Relaxed structures: Rh4Ni

Films of Rh4Ni with (001) faces were cut to different thicknesses. Each has the bulk's composition, and bare surfaces. Indices refer to the conventional cell of the ordered crystal (Immm). On the cubic axes of the simpler crystal in which Ni and Rh aren't told apart, (001) is of the type {110}. The in-plane lattice was held at the bulk's, and all atoms relaxed.

The (001) surface of Rh4Ni (Immm), 6.6 Å film, spin-polarized, relaxed in PBEsol (our DFT code):
5
Lattice="3.7065 0 0 0 2.6553 0 0 0 18.2257" pbc="T T F"
Rh 1.853 1.328 6.633
Rh 0 0 7.783
Ni 1.853 1.328 9.113
Rh 0 0 10.443
Rh 1.853 1.328 11.593

The (001) surface of Rh4Ni (Immm), 6.6 Å film, spin-polarized, relaxed in r2SCAN (VASP) (doubtful):
5
Lattice="3.7238 0 0 0 2.6734 0 0 0 18.2257" pbc="T T F"
Rh 1.862 1.337 6.59
Rh 0 0 7.784
Ni 1.862 1.337 9.113
Rh 0 0 10.442
Rh 1.862 1.337 11.635

The (001) surface of Rh4Ni (Immm), 13.2 Å film, relaxed in PBEsol (our DFT code):
10
Lattice="3.7065 0 0 0 2.6553 0 0 0 24.8048" pbc="T T F"
Rh 1.853 1.328 6.66
Rh 0 0 7.811
Ni 1.853 1.328 9.165
Rh 0 0 10.396
Rh 1.853 1.328 11.733
Rh 0 0 13.072
Rh 1.853 1.328 14.409
Ni 0 0 15.64
Rh 1.853 1.328 16.994
Rh 0 0 18.145

The (001) surface of Rh4Ni (Immm), 13.2 Å film, relaxed in r2SCAN (VASP):
10
Lattice="3.7238 0 0 0 2.6734 0 0 0 24.8048" pbc="T T F"
Rh 1.862 1.337 6.629
Rh 0 0 7.787
Ni 1.862 1.337 9.145
Rh 0 0 10.382
Rh 1.862 1.337 11.729
Rh 0 0 13.076
Rh 1.862 1.337 14.423
Ni 0 0 15.659
Rh 1.862 1.337 17.017
Rh 0 0 18.176

The (001) surface of Rh4Ni (Immm), 19.7 Å film, relaxed in PBEsol (our DFT code):
15
Lattice="3.7065 0 0 0 2.6553 0 0 0 31.3839" pbc="T T F"
Rh 1.853 1.328 6.654
Rh 0 0 7.811
Ni 1.853 1.328 9.156
Rh 0 0 10.395
Rh 1.853 1.328 11.728
Rh 0 0 13.073
Rh 1.853 1.328 14.421
Ni 0 0 15.692
Rh 1.853 1.328 16.963
Rh 0 0 18.311
Rh 1.853 1.328 19.656
Rh 0 0 20.989
Ni 1.853 1.328 22.228
Rh 0 0 23.573
Rh 1.853 1.328 24.73

The (001) surface of Rh4Ni (Immm), 19.7 Å film, relaxed in r2SCAN (VASP):
15
Lattice="3.7238 0 0 0 2.6734 0 0 0 31.3839" pbc="T T F"
Rh 1.862 1.337 6.589
Rh 0 0 7.755
Ni 1.862 1.337 9.104
Rh 0 0 10.35
Rh 1.862 1.337 11.694
Rh 0 0 13.048
Rh 1.862 1.337 14.415
Ni 0 0 15.692
Rh 1.862 1.337 16.968
Rh 0 0 18.336
Rh 1.862 1.337 19.69
Rh 0 0 21.033
Ni 1.862 1.337 22.28
Rh 0 0 23.629
Rh 1.862 1.337 24.794
